Relaxed structures: BaInBi4

In BaInBi4, one In atom in 4 was replaced by Mg or Sn. All runs used one cell of 24 atoms, in which the atoms and the lattice relaxed.

Mg substituting for In in BaInBi4 (F-43m), 1 in 4, relaxed in r2SCAN:
{"group": "P-43m", "cell": {"a": 9.448}, "sites": [["Ba", "4e", 0.2482, 0.2482, 0.7518], ["Bi", "4e", 0.3744, 0.3744, 0.3744], ["Bi", "12i", 0.1265, 0.1265, 0.3739], ["In", "3c", 0, 0.5, 0.5], ["Mg", "1a", 0, 0, 0]]}

Mg substituting for In in BaInBi4 (F-43m), 1 in 4, relaxed in PBEsol:
{"group": "P-43m", "cell": {"a": 9.308}, "sites": [["Ba", "4e", 0.2494, 0.2494, 0.7506], ["Bi", "4e", 0.3744, 0.3744, 0.3744], ["Bi", "12i", 0.1263, 0.1263, 0.3742], ["In", "3c", 0, 0.5, 0.5], ["Mg", "1a", 0, 0, 0]]}

Mg substituting for In in BaInBi4 (F-43m), 1 in 4, relaxed in r2SCAN+SOC:
{"group": "P-43m", "cell": {"a": 9.486}, "sites": [["Ba", "4e", 0.2474, 0.2474, 0.7526], ["Bi", "4e", 0.3745, 0.3745, 0.3745], ["Bi", "12i", 0.127, 0.127, 0.3757], ["In", "3c", 0, 0.5, 0.5], ["Mg", "1a", 0, 0, 0]]}
